Relaxed structures: YScN2

One point defect at a time was put into YScN2: N vacancy (next to 3 Sc and 3 Y); N vacancy (next to 2 Sc and 4 Y); Sc-on-Y antisite (site 2 of 2). The perfect cell has 24 atoms. Its lattice was held, and the atoms relaxed.

YScN2 (P-1), relaxed in LDA (VASP):
{"group": "P-1", "cell": {"a": 3.283, "b": 5.697, "c": 8.674, "alpha": 109.1, "beta": 100.91, "gamma": 90.0}, "sites": [["N", "2i", 0.084, 0.7548, 0.1681], ["N", "2i", 0.2532, 0.2734, 0.5066], ["N", "2i", 0.4173, 0.7541, 0.835], ["Sc", "1a", 0, 0, 0], ["Sc", "2i", 0.1677, 0.4969, 0.3356], ["Y", "1e", 0.5, 0.5, 0], ["Y", "2i", 0.3335, 0.9962, 0.6669]]}

A neutral N vacancy (next to 3 Sc and 3 Y) in YScN2 (P-1), 24-atom cell, relaxed in LDA (VASP):
23
Lattice="0 6.5667 0 1.8954 3.2834 -5.3721 -8.5173 -1.6417 0.0042" pbc="T T T"
Y -0.922 4.904 -5.364
Y -0.916 8.23 -5.366
Y -3.78 3.283 -5.33
Y -3.818 6.565 -5.325
N 0.007 6.567 -4.072
N -5.675 3.278 -4.032
N -0.049 3.282 -4.045
N -5.652 6.574 -4.018
N -2.828 1.645 -3.886
N -2.834 4.921 -3.883
Sc -4.769 1.57 -2.745
Y 0.942 1.633 -2.674
Y -7.547 3.291 -2.672
Sc -1.814 3.287 -2.712
Sc -4.757 4.998 -2.75
Sc -1.933 6.564 -2.666
N -3.798 6.564 -1.462
N -6.589 1.645 -1.335
N -0.937 1.656 -1.31
N -6.622 4.921 -1.315
N -0.942 4.914 -1.319
Sc -8.506 -1.625 -0.021
Sc -0.029 3.268 -0.017

A neutral N vacancy (next to 2 Sc and 4 Y) in YScN2 (P-1), 24-atom cell, relaxed in LDA (VASP):
23
Lattice="0 6.5667 0 1.8954 3.2834 -5.3721 -8.5173 -1.6417 0.0042" pbc="T T T"
Sc -6.612 1.645 -5.352
Y -3.773 3.267 -5.335
Y -3.77 6.583 -5.338
Sc 1.789 6.563 -5.301
N -5.682 3.289 -4.051
N -5.685 6.562 -4.05
N -2.845 1.635 -3.952
N -0.004 3.281 -4.031
N 0.027 6.569 -4.026
N -2.83 4.93 -3.918
Sc -4.608 1.645 -2.758
Sc -1.882 3.301 -2.656
Sc -4.718 4.924 -2.714
Y 0.934 4.939 -2.692
Sc -1.913 6.547 -2.658
Y 0.927 8.195 -2.691
N -3.806 3.271 -1.467
N -3.794 6.58 -1.467
N -0.931 1.66 -1.314
N -6.623 4.926 -1.313
N -0.942 4.905 -1.331
Y -2.85 1.633 -0.03
Y -2.837 4.934 -0.032

A neutral Sc-on-Y antisite (site 2 of 2) in YScN2 (P-1), 24-atom cell, relaxed in LDA (VASP):
24
Lattice="0 6.5667 0 1.8954 3.2834 -5.3721 -8.5173 -1.6417 0.0042" pbc="T T T"
Y -3.808 3.283 -5.355
Y -3.802 6.568 -5.365
N -5.685 6.567 -4.05
N -5.726 3.282 -4.013
N 0.027 3.321 -4.016
N 0.022 6.529 -4.015
N -2.819 1.649 -3.918
N -2.834 4.918 -3.911
Y 0.948 1.642 -2.686
Sc -4.723 1.653 -2.699
Sc -1.897 3.294 -2.669
Sc -4.725 4.914 -2.699
Sc 0.948 4.925 -2.686
Sc -1.899 6.555 -2.669
N -3.787 3.29 -1.457
N -6.644 1.68 -1.353
N -6.648 4.887 -1.352
N -0.896 4.926 -1.355
N -3.802 6.559 -1.45
N -0.937 1.641 -1.318
Sc 0 0 0
Y -2.82 1.641 -0.002
Sc 0 3.283 0
Y -2.814 4.926 -0.013
